Computed properties of Lu3Bi3Al2N (Fmm2)

This crystal was modelled from Sc6Al2N (Fm-3m) by replacing 50% of the Sc by Lu in an ordered pattern, then replacing Sc by Bi.

We optimised the atoms and lattice with plane-wave PBEsol, keeping the symmetry. For comparison we relaxed it with the hybrid HSE06, the machine-learned potential PET-MAD-S 1.6 and the hybrid HISS.

Computing times, on virtual CPUs of a shared AMD EPYC server
Method | k-points | One run
PBEsol | 7×7×7 | 1.8 min on 1 CPU
HSE06 | 7×7×7 | 76 s on 16 CPUs
HISS | 7×7×7 | 80 s on 16 CPUs
PET-MAD-S 1.6 | n/a | under 1 s on 1 CPU
One run is the wall time to compute the 9-atom cell from scratch, at fixed geometry with those k-points, plus any analysis of its bands, orbitals and charges, which differs between methods.

An atom moved by 1.4 Å as the cell relaxed, so its bonds may not be those that it was built with. The cell's proportions changed by 79% as it relaxed. A machine-learned potential finds that this structure, once disturbed, distorts and gains at least 145 meV per atom. HSE06 tends to make a metal's bands too wide and its moments too large, so a GGA is often nearer to measurement. HISS tends to make a metal's bands too wide and its moments too large, so a GGA is often nearer to measurement. HISS is a doubly range-separated hybrid on PBE, with exact exchange only at middle range. The density of states is a broadened average over interpolated bands, and can be 20% or more from the value at the Fermi level itself.

Orthorhombic, Fmm2 (No. 42), with a = 6.920 Å, b = 10.431 Å, c = 12.283 Å
N 4a (0, 0, 0.8897)
Al 8b (1/4, 1/4, 0.2781)
Lu 8d (0.249, 0, 0.4743), 4a (0, 0, 0.7273)
Bi 4a (0, 0, 0.2524), 8c (0, 0.2631, 0.0629)

Property | PBEsol | HSE06 | PET-MAD-S 1.6 | HISS
Formation energy (eV/atom) | −0.370 | −0.403 | −0.413 | n/a
Volume per atom (Å³) | 24.63 | 26.34 | 26.04 | 27.11
Density of states at E_F (states/eV per atom) | 0.37 | 0.28 | n/a | 0.17
Highest phonon at Γ (cm⁻¹) | 696 | n/a | 692 | n/a

It has no band gap in PBEsol. It has none in HSE06 or HISS either. r2SCAN in a DFT program has no result, as its relaxation didn't settle in 14 steps.

At 0 K, PBEsol finds it unstable, with imaginary vibration at the zone centre (down to 91i cm⁻¹).